Monoclinic Tl2SnTe3 from first principles

The starting structure is that of Tl2SnS3 (C2/m), with S replaced by Te.

Structure relaxed by rev-vdW-DF2 in the program VASP. Also run on that structure: the hybrid HSE06@PBE (GPAW) and GLLB-SC (GPAW).

Computing times, on virtual CPUs of a shared server
Method | k-points | One run
rev-vdW-DF2 (VASP) | 6×3×6 | not given
GLLB-SC (GPAW) | 6×3×6 | 5.1 min on 6 CPUs
HSE06@PBE (GPAW) | 3×2×3 | 12 min on 4 CPUs
One run is the wall time to compute the 12-atom cell from scratch, at fixed geometry with those k-points, plus any analysis of its bands, orbitals and charges, which differs between methods.

The HSE06@PBE k-mesh misses a band edge, which was reached by a step of 0.13 eV along the rev-vdW-DF2 bands. Spin-orbit coupling is left out of the properties listed below, though the crystal holds Te and Tl.

The crystal is monoclinic (C2/m). Its primitive cell in POSCAR format:
Tl2SnTe3
1.0
-4.3635 0 0
0 -0.4866 8.0216
2.1818 12.1822 0.0015
Sn Te Tl
2 6 4
Direct
0.1552 0.2752 0.3105
0.8448 0.7248 0.6895
0.074 0.0146 0.1479
0.926 0.9854 0.8521
0.0958 0.5569 0.1916
0.9042 0.4431 0.8084
0.7301 0.2628 0.4603
0.2699 0.7372 0.5397
0.3403 0.1776 0.6807
0.6597 0.8224 0.3193
0.5133 0.2804 0.0267
0.4867 0.7196 0.9733

Sn has 4 Te at 2.76 to 2.85 Å.

Property | Method and value
Band gap (eV) | rev-vdW-DF2 gives 0.05, HSE06@PBE gives 0.48, GLLB-SC gives 0.43
Formation energy (eV/atom) | rev-vdW-DF2 gives −0.201
Volume per atom (Å³) | rev-vdW-DF2 gives 35.53

The rev-vdW-DF2 gap is so narrow that the bands may be crossed or inverted.

At 0 K, local-orbital LDA in the program CP2K finds a vibration that is very soft or unstable.